Zr3S2Se2Te2 (C2/m)

This crystal was built from Hf3S2Se2Te2 (C2/m; itself made from HfS2 by substitution) by replacing Hf by Zr.

The geometry is from rev-vdW-DF2 (VASP, 500 eV cutoff) under symmetry constraints. Single-point runs followed with r2SCAN+rVV10 (VASP). Values from LDA (GPAW) follow a separate relaxation.

Computing times, on virtual CPUs of a shared server
Method | k-points | One run
rev-vdW-DF2 (VASP) | 9×9×4 | not given
LDA (GPAW) | 9×9×4 | 4 min on 8 CPUs
r2SCAN+rVV10 (VASP) | 9×9×4 | not given
One run is the wall time to compute the 9-atom cell from scratch, at fixed geometry with those k-points, plus any analysis of its bands, orbitals and charges, which differs between methods.

The density of states is a broadened average over interpolated bands, and can be 20% or more from the value at the Fermi level itself. The orbitals' densities at the program's own Fermi level add up to more than the rev-vdW-DF2 density of states. Two such values in three are over 10% too low, and some by half. The formation energy's elemental references include the S8 molecule.

The crystal is monoclinic (C2/m). Its primitive cell in extended XYZ format, in Å:
9
Lattice="0 -3.7848 0 -7.1667 1.8924 0.1363 2.7506 0 -8.9211" pbc="T T T"
S -0.674 -1.892 -4.554
S -3.742 0 -4.23
Se 1.844 0 -7.209
Se -6.26 -1.892 -1.575
Te -1.775 0 -7.613
Te -2.641 -1.892 -1.172
Zr -1.422 0 -3.04
Zr 0 -1.892 0
Zr -2.994 -1.892 -5.745

Formation energy (eV/atom): rev-vdW-DF2 gives −1.308, LDA gives −1.310
Volume per atom (Å³): rev-vdW-DF2 gives 26.73, LDA gives 24.71
Density of states at E_F (states/eV per atom): rev-vdW-DF2 gives 0.14, r2SCAN+rVV10 gives 0.08, LDA gives 0.21

It has no band gap in rev-vdW-DF2, and the states at the Fermi level are mainly Zr d and Te p.